Crystal record: Hf2ZrSe5Te (P3m1)

The starting structure is that of HfSe2 (P-3m1), with 1/6 of the Se replaced by Te and 1/3 of the Hf replaced by Zr in one ordered arrangement.

How was it computed?
VASP relaxed the cell in r2SCAN+rVV10, with PBE PAW potentials (Se, Zr_sv, Te, Hf_pv), a 450 eV cutoff, Gaussian smearing of 0.1 eV. A copy was also relaxed with rev-vdW-DF2 (VASP).

Computing times, on virtual CPUs of a shared AMD EPYC server
Method | k-points | One run
r2SCAN+rVV10 (VASP) | 9×9×2 | 4.3 min on 2 CPUs
rev-vdW-DF2 (VASP) | 9×9×2 | 1.9 min on 4 CPUs
rMS-RPBEl (VASP) | 9×9×2 | 6.2 min on 1 CPU
r2SCAN (VASP) | 9×9×2 | 31 min on 1 CPU
HSE06 (VASP) | 8×8×2 | 15 min on 16 CPUs
One run is the wall time to compute the 9-atom cell from scratch, at fixed geometry with those k-points, plus any analysis of its bands, orbitals and charges, which differs between methods. HSE06 (VASP) takes its exact exchange from every second k-point along each axis.

The density of states is a broadened average over interpolated bands, and can be 20% or more from the value at the Fermi level itself.

Where are the atoms?
The crystal is trigonal (P3m1). Its primitive cell in POSCAR format:
Hf2ZrSe5Te
1.0
3.7947 0 0
-1.8974 3.2863 0
0 0 18.9334
Se Zr Te Hf
5 1 1 2
Direct
0.6667 0.3333 0.2435
0.3333 0.6667 0.0801
0.6667 0.3333 0.5894
0.6667 0.3333 0.9178
0.3333 0.6667 0.7554
0 0 0.6725
0.3333 0.6667 0.4205
0 0 0.9988
0 0 0.3221

What does the calculation predict?
Property | Method and value
Formation energy (eV/atom) | r2SCAN+rVV10 gives −1.461, rev-vdW-DF2 gives −1.263
Volume per atom (Å³) | r2SCAN+rVV10 gives 26.23, rev-vdW-DF2 gives 25.72
Density of states at E_F (states/eV per atom) | r2SCAN+rVV10 gives 0.12, rev-vdW-DF2 gives 0.18

It has no band gap in r2SCAN+rVV10, and the states at the Fermi level are mainly Hf d and Zr d. It has none in HSE06 either.